Computed properties of Ta2Pt2SSe7 (Pm)

The starting structure is that of PtSe2 (P-3m1), with 1/8 of the Se replaced by S and 1/2 of the Pt replaced by Ta in one ordered arrangement.

Method
Structure relaxed by PBE+D3(BJ) in the program VASP.

Computing times, on virtual CPUs of a shared server
Method | k-points | One run
PBE+D3(BJ) (VASP) | 6×9×3 | 2.5 min on 4 CPUs
One run is the wall time to compute the 12-atom cell from scratch, at fixed geometry with those k-points, plus any analysis of its bands, orbitals and charges, which differs between methods.

A machine-learned potential finds that this structure, once disturbed, distorts and gains at least 8 meV per atom. The density of states is a broadened average over interpolated bands, and can be 20% or more from the value at the Fermi level itself. The formation energy's elemental references include the S8 molecule. The k-mesh alone can make changes of about 3% in the density of states, so its trend here is hardly resolved.

Structure
The crystal is monoclinic (Pm). Its primitive cell in extended XYZ format, in Å:
12
Lattice="0 6.0392 -0.0001 3.5494 0 0 0 0.2504 -11.5385" pbc="T T T"
S 0 1.117 -9.961
Se 0 1.075 -4.108
Se 1.775 2.32 -1.751
Se 1.775 2.321 -7.733
Se 1.775 4.076 -4.444
Se 0 5.093 -1.173
Se 1.775 4.141 -9.929
Se 0 5.231 -7.094
Ta 0 2.906 -11.463
Ta 0 2.784 -5.923
Pt 1.775 0.542 -11.463
Pt 1.775 0.342 -5.729

Properties
Property | PBE+D3(BJ)
Formation energy (eV/atom) | −0.541
Volume per atom (Å³) | 20.61
Density of states within 0.4 eV of E_F (states/eV per atom) | 0.36

It has no band gap in PBE+D3(BJ), and the states at the Fermi level are mainly Se p, Ta d and Pt d.